Relaxed structures: BaSnCuSe3

Films of BaSnCuSe3 were cut with (001) or (010) faces. Each has the bulk's composition, and bare surfaces. Indices refer to the conventional cell of the ordered crystal (P21/m). The in-plane lattice was held at the bulk's, and all atoms relaxed.

The (001) surface of BaSnCuSe3 (P21/m), 8.6 Å film, relaxed in r2SCAN (VASP):
12
Lattice="8.9091 0 0 0 4.1917 0 0 0 19.2899" pbc="T T F"
Se 7.643 1.048 6.526
Se 3.609 1.048 6.7
Sn 5.518 3.144 6.661
Ba 1.188 3.144 7.433
Cu 7.293 1.048 8.897
Se 5.898 3.144 9.36
Se 0.574 1.048 9.93
Cu 8.089 3.144 10.393
Ba 5.285 1.048 11.857
Sn 0.955 1.048 12.629
Se 2.864 3.144 12.59
Se 7.739 3.144 12.764

The (001) surface of BaSnCuSe3 (P21/m), 8.6 Å film, relaxed in PBEsol (VASP):
12
Lattice="8.8082 0 0 0 4.1332 0 0 0 19.2899" pbc="T T F"
Se 7.535 1.033 6.547
Se 3.519 1.033 6.735
Sn 5.423 3.1 6.678
Ba 1.125 3.1 7.452
Cu 7.188 1.033 8.912
Se 5.821 3.1 9.373
Se 0.579 1.033 9.917
Cu 8.019 3.1 10.378
Ba 5.274 1.033 11.837
Sn 0.976 1.033 12.612
Se 2.881 3.1 12.555
Se 7.672 3.1 12.743

The (010) surface of BaSnCuSe3 (P21/m), 8.3 Å film, relaxed in r2SCAN (VASP):
24
Lattice="9.0746 -0.0168 0 -2.4122 8.5763 0 0 0 19.2054" pbc="T T F"
Se 7.896 0.163 6.424
Ba 2.103 0.69 6.436
Se 6.319 4.043 6.459
Se 2.146 7.102 6.497
Sn -0.43 5.646 6.585
Cu 5.675 0.496 7.286
Se 0.823 3.563 7.707
Sn 7.566 2.3 7.811
Ba 4.654 6.065 8.351
Se 4.147 1.829 8.512
Cu 1.519 7.763 8.775
Se -1.074 7.047 8.898
Se 7.737 1.512 10.308
Cu 5.143 0.796 10.431
Se 2.515 6.73 10.693
Ba 2.008 2.495 10.855
Sn -0.904 6.259 11.395
Se 5.84 4.997 11.499
Cu 0.987 8.064 11.919
Sn 7.093 2.913 12.62
Se 4.516 1.457 12.709
Se 0.343 4.517 12.746
Ba 4.559 7.869 12.769
Se -1.234 8.397 12.781

The (010) surface of BaSnCuSe3 (P21/m), 8.3 Å film, relaxed in PBEsol (VASP):
24
Lattice="8.9479 0.0108 0 -2.3527 8.4882 0 0 0 19.2054" pbc="T T F"
Se 7.803 0.151 6.438
Ba 2.08 0.695 6.47
Se 6.203 4.045 6.482
Se 2.138 7.032 6.525
Sn -0.439 5.614 6.613
Cu 5.601 0.492 7.31
Se 0.848 3.543 7.737
Sn 7.469 2.302 7.824
Ba 4.612 6.06 8.386
Se 4.103 1.838 8.521
Cu 1.475 7.71 8.786
Se -1.06 7.041 8.899
Se 7.655 1.458 10.307
Cu 5.121 0.789 10.419
Se 2.492 6.661 10.684
Ba 1.983 2.439 10.819
Sn -0.873 6.197 11.381
Se 5.747 4.956 11.468
Cu 0.994 8.007 11.896
Sn 7.035 2.885 12.592
Se 4.458 1.467 12.681
Se 0.392 4.454 12.723
Ba 4.515 7.804 12.735
Se -1.208 8.348 12.767
